Relaxed structures: Ge5Si

One point defect at a time was put into strained Ge5Si: Ge-on-Si antisite; Si-on-Ge antisite (next to 2 Ge and 2 Si); Si interstitial. The perfect cell has 54 atoms. Its lattice was held, and the atoms relaxed.

Ge5Si (Imm2), under -0.75% of biaxial strain in the (001) plane, relaxed in PBEsol:
{"group": "Imm2", "cell": {"a": 3.953, "b": 11.848, "c": 5.655}, "sites": [["Ge", "2b", 0, 0.5, 0.7425], ["Ge", "4d", 0, 0.164, 0.7537], ["Ge", "4d", 0, 0.3338, 0], ["Si", "2a", 0, 0, 0.0003]]}

A neutral Ge-on-Si antisite in Ge5Si (Imm2), under -0.75% of biaxial strain in the (001) plane, 54-atom cell, relaxed in PBEsol:
{"group": "Imm2", "cell": {"a": 11.848, "b": 11.859, "c": 16.964}, "sites": [["Ge", "2a", 0, 0, 0.0002], ["Ge", "2b", 0, 0.5, 0.0809], ["Ge", "2b", 0, 0.5, 0.4141], ["Ge", "2b", 0, 0.5, 0.7475], ["Ge", "4c", 0.164, 0, 0.2512], ["Ge", "4c", 0.164, 0, 0.5846], ["Ge", "4c", 0.1656, 0.5, 0.5], ["Ge", "4c", 0.1662, 0.5, 0.1667], ["Ge", "4c", 0.1662, 0.5, 0.8333], ["Ge", "4c", 0.1666, 0, 0.9166], ["Ge", "4d", 0, 0.1666, 0.7475], ["Ge", "4d", 0, 0.1667, 0.4141], ["Ge", "4d", 0, 0.1693, 0.0821], ["Ge", "8e", 0.164, 0.3333, 0.5845], ["Ge", "8e", 0.164, 0.3333, 0.2512], ["Ge", "8e", 0.164, 0.3333, 0.9179], ["Ge", "8e", 0.1662, 0.1666, 0.5], ["Ge", "8e", 0.1664, 0.167, 0.833], ["Ge", "8e", 0.1665, 0.1669, 0.1669], ["Si", "2a", 0, 0, 0.3334], ["Si", "2a", 0, 0, 0.6667], ["Si", "4d", 0, 0.3333, 0.6667], ["Si", "4d", 0, 0.3333, 0.3334], ["Si", "4d", 0, 0.3339, 0.0001]]}

A neutral Si-on-Ge antisite (next to 2 Ge and 2 Si) in Ge5Si (Imm2), under -0.75% of biaxial strain in the (001) plane, 54-atom cell, relaxed in PBEsol:
{"group": "Imm2", "cell": {"a": 11.848, "b": 11.859, "c": 16.964}, "sites": [["Ge", "2b", 0, 0.5, 0.4141], ["Ge", "2b", 0, 0.5, 0.7475], ["Ge", "4c", 0.1638, 0.5, 0.1654], ["Ge", "4c", 0.164, 0, 0.9179], ["Ge", "4c", 0.164, 0, 0.2512], ["Ge", "4c", 0.1645, 0, 0.5846], ["Ge", "4c", 0.1661, 0.5, 0.5], ["Ge", "4c", 0.1663, 0.5, 0.8333], ["Ge", "4d", 0, 0.1667, 0.7475], ["Ge", "4d", 0, 0.1667, 0.4141], ["Ge", "4d", 0, 0.1672, 0.0808], ["Ge", "8e", 0.1638, 0.3336, 0.9182], ["Ge", "8e", 0.1638, 0.3336, 0.251], ["Ge", "8e", 0.164, 0.3333, 0.5845], ["Ge", "8e", 0.1661, 0.1666, 0.4999], ["Ge", "8e", 0.1662, 0.1667, 0.8334], ["Ge", "8e", 0.1662, 0.1667, 0.1667], ["Si", "2a", 0, 0, 0.0002], ["Si", "2a", 0, 0, 0.3334], ["Si", "2a", 0, 0, 0.6668], ["Si", "2b", 0, 0.5, 0.081], ["Si", "4d", 0, 0.3333, 0.3334], ["Si", "4d", 0, 0.3334, 0.6668], ["Si", "4d", 0, 0.3358, 0.0013]]}

A neutral Si interstitial in Ge5Si (Imm2), under -0.75% of biaxial strain in the (001) plane, 54-atom cell, relaxed in PBEsol:
{"group": "Imm2", "cell": {"a": 11.848, "b": 11.859, "c": 16.964}, "sites": [["Ge", "2b", 0, 0.5, 0.0782], ["Ge", "2b", 0, 0.5, 0.4173], ["Ge", "2b", 0, 0.5, 0.7468], ["Ge", "4c", 0.1555, 0, 0.579], ["Ge", "4c", 0.1631, 0, 0.9181], ["Ge", "4c", 0.1643, 0, 0.251], ["Ge", "4c", 0.1659, 0.5, 0.8326], ["Ge", "4c", 0.1684, 0.5, 0.5007], ["Ge", "4c", 0.1754, 0.5, 0.1621], ["Ge", "4d", 0, 0.1639, 0.4139], ["Ge", "4d", 0, 0.1661, 0.08], ["Ge", "4d", 0, 0.1673, 0.7467], ["Ge", "8e", 0.1634, 0.3341, 0.9174], ["Ge", "8e", 0.1634, 0.3332, 0.5845], ["Ge", "8e", 0.1638, 0.1665, 0.8343], ["Ge", "8e", 0.166, 0.165, 0.1652], ["Ge", "8e", 0.1664, 0.169, 0.4984], ["Ge", "8e", 0.1678, 0.3303, 0.2509], ["Si", "2a", 0, 0, 0.332], ["Si", "2a", 0, 0, 0.6675], ["Si", "2a", 0, 0, 0.9999], ["Si", "2b", 0, 0.5, 0.2478], ["Si", "4d", 0, 0.3315, 0.3342], ["Si", "4d", 0, 0.3319, 0.9994], ["Si", "4d", 0, 0.3335, 0.6665]]}
